Crystal record: AgSbHf2O6 (R3)

AgSbHf2O6 was built from AgSbTi2O6 (R3; itself made from CdTiO3 by substitution) by replacing Ti by Hf.

Method
Structure relaxed by PBE in the program VASP. Also run on that structure: the hybrid HSE06 (VASP). Relaxed separately: the machine-learned potential CHGNet 0.3.0.

Computing times, on virtual CPUs of a shared server
Method | k-points | One run
PBE (VASP) | 8×8×8 | 4.6 min on 4 CPUs
TPSS (VASP) | 8×8×8 | 8.3 min on 6 CPUs
HSE06 (VASP) | 4×4×4 | 19 min on 16 CPUs
CHGNet 0.3.0 | n/a | under 1 s on 1 CPU
One run is the wall time to compute the 10-atom cell from scratch, at fixed geometry with those k-points, plus any analysis of its bands, orbitals and charges, which differs between methods.

Spin-orbit coupling is left out of the properties listed below, though the crystal holds Sb. In PBE, the conduction edge lies off the points of symmetry and was only roughly located, which at times puts the electron mass 10% or more off.

Structure
The crystal is trigonal, R3 (No. 146, hexagonal axes), with a = 5.561 Å, c = 17.732 Å. Its sites are O 9b (0.3295, 0.2737, 0.2296), 9b (0.0055, 0.3416, 0.1044); Hf 3a (0, 0, 0.1688), 3a (0, 0, 0.8404); Ag 3a (0, 0, 0.6051); Sb 3a (0, 0, 0.3835). Hf has 6 O at 2.00 to 2.23 Å; Ag has 3 O at 2.30 Å; Sb has 3 O at 2.05 Å.

Properties
Property | Method and value
Band gap (eV) | PBE gives 2.86, HSE06 gives 4.20
Formation energy (eV/atom) | PBE gives −2.363
Volume per atom (Å³) | PBE gives 15.83, CHGNet 0.3.0 gives 15.24
Bulk modulus (GPa) | CHGNet 0.3.0 gives 89
Harmonic-mean electron mass (m_e) | PBE gives 1.200

In PBE the gap is indirect; the valence edge is mainly O p and Ag d. Local-orbital optB88-vdW in the program SIESTA disagrees on the harmonic-mean electron mass, giving 0.748 m_e.

Stability
At 0 K, CHGNet 0.3.0 finds no imaginary vibration in a supercell of 80 atoms.